Relaxed structures: Ti3SnC

Films of Ti3SnC with (100) faces were cut to different thicknesses. Each has the bulk's composition, and bare surfaces. Indices refer to the conventional cell of the ordered crystal (P4/mbm). On the cubic axes of the simpler crystal in which C and Sn aren't told apart, (100) is of the type {110}. The in-plane lattice was held at the bulk's, and all atoms relaxed.

Ti3SnC (P4/mbm), relaxed in PBEsol:
{"group": "P4/mbm", "cell": {"a": 5.911, "c": 4.231}, "sites": [["C", "2b", 0, 0, 0.5], ["Sn", "2d", 0, 0.5, 0], ["Ti", "2a", 0, 0, 0], ["Ti", "4h", 0.2288, 0.7288, 0.5]]}

Ti3SnC (P4/mbm), relaxed in r2SCAN+SOC:
{"group": "P4/mbm", "cell": {"a": 5.934, "c": 4.299}, "sites": [["C", "2b", 0, 0, 0.5], ["Sn", "2d", 0, 0.5, 0], ["Ti", "2a", 0, 0, 0], ["Ti", "4h", 0.2251, 0.7251, 0.5]]}

The (100) surface of Ti3SnC (P4/mbm), 5.9 Å film, relaxed in r2SCAN:
10
Lattice="4.2781 0.0002 0 -0.0003 5.9466 0 0 0 18.6503" pbc="T T F"
Ti 2.139 4.603 6.7
Ti 0 2.916 7.779
C 2.139 3.027 7.794
Sn 0 5.906 7.89
Ti 2.139 1.392 9.124
Ti 2.139 4.365 9.527
Sn 0 2.933 10.761
C 2.139 0.054 10.857
Ti 0 5.889 10.872
Ti 2.139 1.63 11.951

The (100) surface of Ti3SnC (P4/mbm), 5.9 Å film, relaxed in PBEsol:
10
Lattice="4.2335 0.0002 0 -0.0003 5.9091 0 0 0 18.6503" pbc="T T F"
Ti 2.117 4.577 6.71
Ti 0 2.912 7.791
C 2.117 2.986 7.776
Sn 0 5.867 7.923
Ti 2.117 1.39 9.151
Ti 2.117 4.345 9.5
Sn 0 2.912 10.728
C 2.117 0.031 10.874
Ti 0 5.866 10.86
Ti 2.117 1.622 11.941

The (100) surface of Ti3SnC (P4/mbm), 5.9 Å film, relaxed in r2SCAN+SOC:
10
Lattice="4.2963 0.0002 0 -0.0003 5.9361 0 0 0 18.6503" pbc="T T F"
Ti 2.148 4.606 6.716
Ti 0 2.909 7.786
C 2.148 3.026 7.802
Sn 0 5.895 7.89
Ti 2.149 1.376 9.109
Ti 2.148 4.344 9.542
C 2.149 0.058 10.849
Sn 0 2.927 10.761
Ti 0 5.877 10.865
Ti 2.148 1.638 11.935

The (100) surface of Ti3SnC (P4/mbm), 8.9 Å film, relaxed in r2SCAN:
15
Lattice="4.2781 0.0002 0 -0.0003 5.9466 0 0 0 21.6036" pbc="T T F"
Ti 2.139 4.476 6.683
C 2.139 2.896 7.748
Sn 0 5.839 7.812
Ti 0 2.828 7.895
Ti 2.139 1.336 9.153
Ti 2.139 4.345 9.424
Ti 0.001 0.001 10.802
C 2.14 0.001 10.802
Sn 0 2.974 10.802
Ti 2.139 1.604 12.179
Ti 2.139 4.613 12.45
Ti 0 3.12 13.709
Sn 0.001 0.109 13.791
C 2.139 3.053 13.855
Ti 2.139 1.472 14.921

The (100) surface of Ti3SnC (P4/mbm), 8.9 Å film, relaxed in PBEsol:
15
Lattice="4.2335 0.0002 0 -0.0003 5.9091 0 0 0 21.6036" pbc="T T F"
Ti 2.117 4.467 6.707
C 2.117 2.877 7.757
Sn 0 5.819 7.846
Ti 0 2.84 7.923
Ti 2.117 1.337 9.176
Ti 2.117 4.324 9.426
Ti 0.001 0.001 10.802
C 2.117 0.001 10.802
Sn 0 2.955 10.802
Ti 2.117 1.587 12.178
Ti 2.117 4.574 12.428
Ti 0 3.071 13.68
Sn 0 0.092 13.758
C 2.117 3.034 13.846
Ti 2.117 1.445 14.897

The (100) surface of Ti3SnC (P4/mbm), 8.9 Å film, relaxed in r2SCAN+SOC:
15
Lattice="4.2963 0.0002 0 -0.0003 5.9361 0 0 0 21.6036" pbc="T T F"
Ti 2.149 4.475 6.691
C 2.149 2.891 7.749
Sn 0 5.827 7.817
Ti 0 2.823 7.9
Ti 2.149 1.33 9.15
Ti 2.149 4.332 9.43
Ti 0.001 0.001 10.802
C 2.149 0.001 10.802
Sn 0 2.969 10.802
Ti 2.149 1.606 12.173
Ti 2.148 4.609 12.453
Ti 0 3.115 13.704
Sn 0.001 0.111 13.787
C 2.149 3.047 13.855
Ti 2.149 1.464 14.912

The (100) surface of Ti3SnC (P4/mbm), 11.8 Å film, relaxed in r2SCAN:
20
Lattice="4.2781 0.0002 0 -0.0003 5.9466 0 0 0 24.5559" pbc="T T F"
Ti 2.139 4.524 6.676
C 2.14 2.944 7.738
Sn 0 5.876 7.808
Ti 0.001 2.863 7.859
Ti 2.14 1.375 9.126
Ti 2.139 4.381 9.431
Ti 0.001 0.076 10.821
C 2.14 0.058 10.777
Sn 0.001 3.015 10.761
Ti 2.14 1.66 12.167
Ti 2.139 4.634 12.389
Ti 0.001 3.049 13.735
Sn 0.001 0.041 13.795
C 2.14 3.032 13.779
Ti 2.14 1.408 15.125
Ti 2.139 4.348 15.43
Sn 0.001 2.902 16.748
Ti 0 5.836 16.698
C 2.139 5.917 16.819
Ti 2.14 1.551 17.88

The (100) surface of Ti3SnC (P4/mbm), 11.8 Å film, relaxed in PBEsol:
20
Lattice="4.2335 0.0002 0 -0.0003 5.9091 0 0 0 24.5559" pbc="T T F"
Ti 2.117 4.51 6.708
C 2.117 2.918 7.755
Ti 0.001 2.873 7.89
Sn 0 5.85 7.856
Ti 2.117 1.373 9.161
Ti 2.117 4.356 9.435
C 2.117 0.049 10.789
Ti 0.001 0.06 10.835
Sn 0.001 2.985 10.771
Ti 2.117 1.628 12.179
Ti 2.117 4.583 12.377
Ti 0.001 3.014 13.721
Sn 0.001 0.031 13.786
C 2.117 3.004 13.767
Ti 2.117 1.402 15.121
Ti 2.117 4.327 15.395
Sn 0.001 2.895 16.701
Ti 0 5.828 16.667
C 2.117 5.873 16.801
Ti 2.117 1.555 17.848

The (100) surface of Ti3SnC (P4/mbm), 11.8 Å film, relaxed in r2SCAN+SOC:
20
Lattice="4.2963 0.0002 0 -0.0003 5.9361 0 0 0 24.5559" pbc="T T F"
Ti 2.149 4.524 6.69
C 2.149 2.94 7.742
Sn 0 5.864 7.819
Ti 0.001 2.857 7.867
Ti 2.149 1.369 9.126
Ti 2.149 4.367 9.442
Ti 0.001 0.074 10.83
C 2.149 0.059 10.778
Sn 0.001 3.008 10.762
Ti 2.149 1.662 12.162
Ti 2.149 4.63 12.395
Ti 0.001 3.042 13.726
Sn 0.001 0.04 13.794
C 2.149 3.027 13.778
Ti 2.149 1.399 15.114
Ti 2.149 4.337 15.43
Sn 0.001 2.896 16.737
Ti 0 5.825 16.69
C 2.149 5.908 16.814
Ti 2.149 1.556 17.866
